Relaxed structures: Ni6SbTe2

In Ni6SbTe2, one Te atom in 8 (8-fold site) was replaced by Se or Br. All runs used one cell of 36 atoms, in which the atoms and the lattice relaxed.

Se substituting for Te (8-fold site) in Ni6SbTe2 (I4mm), 1 in 8, relaxed in r2SCAN:
36
Lattice="-7.5547 -0.0006 0 0.0006 7.5547 0 1.8888 1.8888 -9.4827" pbc="T T T"
Ni -5.66 5.671 -9.463
Ni -1.893 9.438 -9.481
Ni -3.777 1.891 -7.713
Ni 0 1.89 -7.736
Ni -5.667 3.773 -7.733
Ni -1.887 3.777 -7.736
Ni -3.773 5.663 -7.711
Ni -0.003 5.665 -7.733
Ni -5.668 7.558 -7.711
Ni -1.885 7.555 -7.713
Te -5.678 1.9 -6.121
Te -1.877 1.901 -6.122
Te -5.677 5.654 -6.123
Te -1.876 5.654 -6.121
Ni -5.657 1.88 -3.627
Ni -1.898 1.879 -3.627
Ni -5.657 5.674 -3.629
Ni -1.897 5.675 -3.627
Te -3.777 3.777 -3.494
Te -3.777 7.554 -3.487
Te 0.001 7.555 -3.494
Se 0.001 3.778 -3.289
Ni -3.778 1.895 -1.774
Ni 0.001 1.916 -1.801
Ni -5.692 3.778 -1.801
Ni -1.861 3.778 -1.801
Ni 0.002 5.639 -1.801
Ni -3.778 5.66 -1.775
Ni -5.672 7.553 -1.775
Ni -1.882 7.554 -1.774
Sb -5.668 1.89 -0.024
Sb -1.886 1.891 -0.029
Ni -3.782 3.782 -0.008
Sb -5.668 5.663 -0.015
Sb -1.886 5.663 -0.024
Ni -7.549 7.549 -0.008

Se substituting for Te (8-fold site) in Ni6SbTe2 (I4mm), 1 in 8, relaxed in PBEsol:
36
Lattice="-7.4798 -0.0001 -0.0001 0.0001 7.4798 0.0001 1.8699 1.8699 -9.4553" pbc="T T T"
Ni -5.605 5.615 -9.437
Ni -3.739 1.872 -7.669
Ni -0.001 1.871 -7.694
Ni -5.611 3.737 -7.694
Ni -1.869 3.739 -7.694
Ni -3.737 5.607 -7.668
Ni -0.003 5.608 -7.693
Ni -5.613 7.482 -7.668
Ni -1.868 7.48 -7.669
Te -5.623 1.883 -6.07
Te -1.857 1.883 -6.07
Te -5.623 5.597 -6.072
Te -1.857 5.597 -6.07
Ni -5.62 1.881 -3.608
Ni -1.859 1.881 -3.608
Ni -5.621 5.599 -3.609
Ni -1.859 5.599 -3.608
Te -3.74 3.74 -3.531
Te -3.74 7.479 -3.522
Te 0 7.48 -3.531
Se 0.001 3.741 -3.315
Ni -3.741 1.876 -1.794
Ni 0.001 1.893 -1.808
Ni -5.633 3.741 -1.807
Ni -1.847 3.741 -1.808
Ni -3.741 5.604 -1.794
Ni 0.001 5.587 -1.807
Ni -5.616 7.478 -1.794
Ni -1.864 7.479 -1.794
Sb -5.61 1.87 -0.024
Sb -1.869 1.871 -0.03
Ni -3.745 3.744 -0.006
Sb -5.61 5.609 -0.015
Sb -1.87 5.609 -0.024
Ni -7.475 7.475 -0.006
Ni -3.745 7.475 -0.001

Br substituting for Te (8-fold site) in Ni6SbTe2 (I4mm), 1 in 8, relaxed in r2SCAN:
36
Lattice="-7.5919 -0.0006 -0.0005 0.0006 7.5919 0.0005 1.8976 1.8976 -9.4486" pbc="T T T"
Ni -5.691 5.696 -9.42
Ni -1.901 9.486 -9.443
Ni -3.798 1.9 -7.698
Ni 0 1.898 -7.712
Ni -5.695 3.788 -7.701
Ni -1.897 3.795 -7.712
Ni -3.789 5.689 -7.687
Ni -0.007 5.693 -7.7
Ni -5.698 7.598 -7.687
Ni -1.895 7.59 -7.697
Te -5.701 1.903 -6.101
Te -1.893 1.903 -6.112
Te -5.699 5.688 -6.11
Te -1.892 5.686 -6.101
Ni -5.613 1.817 -3.608
Ni -1.979 1.817 -3.615
Ni -5.611 5.776 -3.614
Ni -1.978 5.775 -3.607
Te -3.796 3.796 -3.464
Te -3.795 7.592 -3.469
Te 0.001 7.592 -3.463
Br -0.002 3.794 -3.412
Ni 0.001 1.913 -1.785
Ni -5.709 3.797 -1.786
Ni -1.882 3.797 -1.785
Ni 0.002 5.679 -1.786
Ni -3.795 1.895 -1.746
Ni -3.797 5.697 -1.747
Ni -5.69 7.59 -1.747
Ni -1.9 7.592 -1.746
Sb -5.702 1.907 -0.021
Sb -1.888 1.907 -0.022
Ni -3.799 3.799 -0.015
Sb -5.703 5.684 -0.014
Sb -1.889 5.685 -0.02
Ni 0.004 7.589 -0.014

Br substituting for Te (8-fold site) in Ni6SbTe2 (I4mm), 1 in 8, relaxed in PBEsol:
36
Lattice="-7.509 -0.0001 -0.0002 0.0001 7.509 0.0002 1.8771 1.8771 -9.4268" pbc="T T T"
Ni -5.629 5.634 -9.405
Ni -1.881 9.382 -9.421
Ni -3.757 1.88 -7.657
Ni 0.001 1.877 -7.673
Ni -5.632 3.749 -7.663
Ni -1.878 3.755 -7.673
Ni -0.005 5.631 -7.663
Ni -1.875 7.506 -7.657
Ni -3.75 5.628 -7.648
Ni -5.636 7.514 -7.648
Te -5.64 1.884 -6.052
Te -1.871 1.883 -6.062
Te -5.639 5.625 -6.058
Te -1.871 5.624 -6.051
Ni -5.581 1.827 -3.586
Ni -1.927 1.827 -3.593
Ni -5.58 5.684 -3.592
Ni -1.927 5.683 -3.586
Te -3.754 3.755 -3.5
Br 0.001 3.756 -3.451
Te -3.754 7.509 -3.512
Te 0 7.509 -3.5
Ni -3.754 1.873 -1.768
Ni 0 1.894 -1.799
Ni -5.648 3.756 -1.8
Ni -1.861 3.755 -1.799
Ni -3.756 5.635 -1.768
Ni 0.002 5.616 -1.8
Ni -5.628 7.507 -1.768
Ni -1.881 7.509 -1.768
Sb -5.639 1.885 -0.022
Sb -1.87 1.885 -0.024
Ni -3.758 3.757 -0.012
Sb -5.639 5.624 -0.014
Sb -1.87 5.624 -0.022
Ni 0.003 7.506 -0.012
